Computed properties of Au6ZnBi (Pmm2)

This crystal was modelled from Au6InBi (Pmm2) by replacing In by Zn.

Structure relaxed by PBEsol in a DFT program. Relaxed separately: the hybrid HSE06, the machine-learned potential PET-OMat-S and r2SCAN.

Computing times, on virtual CPUs of a shared AMD EPYC server
Method | k-points | One run
PBEsol | 8×6×7 | 85 s on 1 CPU
r2SCAN | 8×6×7 | 76 s on 1 CPU
HSE06 | 7×5×6 | 77 s on 6 CPUs
HSE12s | 7×5×6 | 85 s on 6 CPUs
PET-OMat-S | n/a | under 1 s on 1 CPU
One run is the wall time to compute the 8-atom cell from scratch, at fixed geometry with those k-points, plus any analysis of its bands, orbitals and charges, which differs between methods.

The cell's proportions changed by 27% as it relaxed. HSE06 tends to make a metal's bands too wide and its moments too large, so a GGA is often nearer to measurement. The density of states is a broadened average over interpolated bands, and can be 20% or more from the value at the Fermi level itself.

The crystal is orthorhombic (Pmm2). Its primitive cell in fractional coordinates:
a, b, c = 4.548, 6.737, 4.771 Å; α, β, γ = 90°, 90°, 90°
Zn 0 0.5 0.0338
Au 0 0 0.9958
Au 0.5 0.5 0.38
Au 0 0.2817 0.5341
Au 0 0.7183 0.5341
Au 0.5 0.2768 0.8967
Au 0.5 0.7232 0.8967
Bi 0.5 0 0.4072

Formation energy (eV/atom): PBEsol gives −0.030, HSE06 gives −0.036, PET-OMat-S gives −0.043, r2SCAN gives −0.009
Volume per atom (Å³): PBEsol gives 18.28, HSE06 gives 18.82, PET-OMat-S gives 19.49, r2SCAN gives 18.88
Bulk modulus (GPa): PBEsol gives 125
Density of states at E_F (states/eV per atom): PBEsol gives 0.24, HSE06 gives 0.23, r2SCAN gives 0.24
Shear modulus (GPa): PBEsol gives 13
Debye temperature from elasticity (K): PBEsol gives 116
Highest phonon at Γ (cm⁻¹): PBEsol gives 153, PET-OMat-S gives 149, r2SCAN gives 147

It has no band gap in PBEsol. It has none in HSE06 or HSE12s either.

At 0 K, PBEsol finds no imaginary vibration at the zone centre, though r2SCAN finds a vibration that is very soft or unstable.